Relaxed structures: HfSiC2

In HfSiC2, every Si atom was replaced by Sn or W. Each began in the structure of HfSiC2, and the atoms and the lattice relaxed within its symmetry.

HfSiC2 (P3m1), unstable to distortion according to a learned potential, relaxed in PBE (VASP):
{"group": "P3m1", "cell": {"a": 3.316, "c": 16.684}, "sites": [["C", "1a", 0, 0, 0.3679], ["C", "1a", 0, 0, 0.884], ["C", "1b", "1/3", "2/3", 0.0342], ["C", "1b", "1/3", "2/3", 0.7352], ["C", "1c", "2/3", "1/3", 0.1831], ["C", "1c", "2/3", "1/3", 0.5498], ["Hf", "1a", 0, 0, 0.4982], ["Hf", "1c", "2/3", "1/3", 0.3169], ["Hf", "1c", "2/3", "1/3", 0.6808], ["Si", "1a", 0, 0, 0.9988], ["Si", "1b", "1/3", "2/3", 0.1493], ["Si", "1b", "1/3", "2/3", 0.8481]]}

HfWC2 (P3m1), relaxed in PBE (VASP):
{"group": "P3m1", "cell": {"a": 3.552, "c": 15.51}, "sites": [["C", "1a", 0, 0, 0.3665], ["C", "1a", 0, 0, 0.8697], ["C", "1b", "1/3", "2/3", 0.0167], ["C", "1b", "1/3", "2/3", 0.7336], ["C", "1c", "2/3", "1/3", 0.1729], ["C", "1c", "2/3", "1/3", 0.5475], ["Hf", "1a", 0, 0, 0.5049], ["Hf", "1c", "2/3", "1/3", 0.3216], ["Hf", "1c", "2/3", "1/3", 0.6879], ["W", "1a", 0, 0, 0.0051], ["W", "1b", "1/3", "2/3", 0.1507], ["W", "1b", "1/3", "2/3", 0.8692]]}
